Relaxed structures: Ag2Ga

In Ag2Ga, every Ag atom was replaced by In or Hg. Each began in the structure of Ag2Ga, and the atoms and the lattice relaxed within its symmetry.

In2Ga (P-62m), unstable to distortion according to a learned potential, relaxed in PBE (VASP):
{"group": "P-62m", "cell": {"a": 8.807, "c": 3.321}, "sites": [["Ga", "1b", 0, 0, 0.5], ["Ga", "2c", "1/3", "2/3", 0], ["In", "3f", 0, 0.2911, 0], ["In", "3g", 0, 0.6241, 0.5]]}

Hg2Ga (P-62m), relaxed in PBE (VASP):
{"group": "P-62m", "cell": {"a": 8.313, "c": 3.702}, "sites": [["Ga", "1b", 0, 0, 0.5], ["Ga", "2c", "1/3", "2/3", 0], ["Hg", "3f", 0, 0.2755, 0], ["Hg", "3g", 0, 0.6019, 0.5]]}

Hg2Ga (P-62m), held on the lattice of Ag2Ga, relaxed in PBE (VASP):
{"group": "P-62m", "cell": {"a": 7.824, "c": 2.947}, "sites": [["Ga", "1b", 0, 0, 0.5], ["Ga", "2c", "1/3", "2/3", 0], ["Hg", "3f", 0, 0.2941, 0], ["Hg", "3g", 0, 0.627, 0.5]]}
